Relaxed structures: GeSi13

One point defect at a time was put into GeSi13: Si vacancy (site 2 of 13); Si vacancy (site 9 of 13); Xe interstitial. The perfect cell has 42 atoms. Its lattice was held, and the atoms relaxed.

A neutral Si vacancy (site 2 of 13) in GeSi13 (R3m), 42-atom cell, relaxed in PBEsol (VASP):
41
Lattice="-5.7827 -3.3386 0 5.7827 -3.3386 0 1.9276 1.1129 22.0112" pbc="T T T"
Si -3.854 -2.226 0.795
Si 3.856 -2.225 0.795
Si 0.001 -4.271 1.334
Si -1.771 -1.202 1.334
Si 1.774 -1.202 1.336
Si 0.001 -4.39 3.735
Si -1.874 -1.143 3.735
Si 1.876 -1.142 3.738
Si -1.951 -3.352 4.565
Si 1.954 -3.354 4.564
Si 5.783 -3.308 4.564
Si -1.94 -3.346 6.961
Si 1.942 -3.348 6.961
Si 5.782 -3.322 6.961
Si -3.855 -2.228 7.8
Si 0.002 -2.225 7.76
Si 3.853 -2.224 7.8
Si -3.855 -2.23 10.183
Si 0.004 -2.224 10.157
Si 3.851 -2.223 10.183
Ge 0 -4.447 11.054
Ge -1.924 -1.115 11.054
Ge 1.924 -1.115 11.08
Si 0 -4.449 13.492
Si -1.926 -1.114 13.492
Si 1.925 -1.114 13.533
Si 1.929 -3.356 14.327
Si -1.915 -3.331 14.326
Si 5.768 -3.329 14.327
Si 1.927 -3.369 16.724
Si -1.904 -3.325 16.723
Si 5.756 -3.324 16.724
Si -3.856 -2.287 17.554
Si 0.05 -2.197 17.551
Si 3.801 -2.196 17.554
Si -3.856 -2.411 19.956
Si 0.158 -2.135 19.952
Si 3.695 -2.134 19.956
Si 0 -4.451 20.492
Si -1.928 -1.113 20.492
Si 1.929 -1.112 21.671

A neutral Xe interstitial in GeSi13 (R3m), 42-atom cell, relaxed in PBEsol (VASP):
43
Lattice="-5.7827 -3.3386 0 5.7827 -3.3386 0 1.9276 1.1129 22.0112" pbc="T T T"
Si 1.931 -5.517 0.794
Si 3.869 -2.196 0.794
Si -0.006 -2.196 0.868
Si 1.94 -1.072 1.492
Si 0.004 -4.427 1.569
Si 3.849 -4.41 1.569
Si 1.939 -1.073 3.789
Si 0.004 -4.423 3.891
Si 3.853 -4.411 3.891
Si -1.949 -3.317 4.576
Si 1.928 -3.266 4.576
Si 0.034 0.014 4.576
Si -1.998 -3.345 6.889
Si 1.93 -3.214 6.889
Si 0.08 -0.01 6.889
Si 1.931 -5.414 7.604
Si -0.095 -2.247 7.609
Si 3.958 -2.247 7.604
Ge 1.936 -1.074 9.431
Si 1.934 -5.389 9.935
Si -0.113 -2.257 9.937
Si 3.981 -2.257 9.935
Ge 0.006 -4.415 10.995
Ge 3.86 -4.413 10.995
Xe 1.917 -1.085 12.205
Si 0.004 -4.417 13.492
Si 3.858 -4.414 13.492
Si -1.831 -3.249 14.444
Si 1.931 -3.415 14.454
Si 5.689 -3.247 14.454
Si 1.93 -1.077 14.961
Si 1.932 -3.406 16.778
Si -1.835 -3.252 16.766
Si 5.697 -3.25 16.778
Si -3.849 -2.275 17.484
Si 0.073 -2.15 17.482
Si 3.786 -2.145 17.484
Si -3.848 -2.226 19.798
Si 0.026 -2.177 19.796
Si 3.829 -2.169 19.798
Si 0.009 -4.42 20.484
Si 3.857 -4.408 20.484
Si 1.922 -1.082 20.583
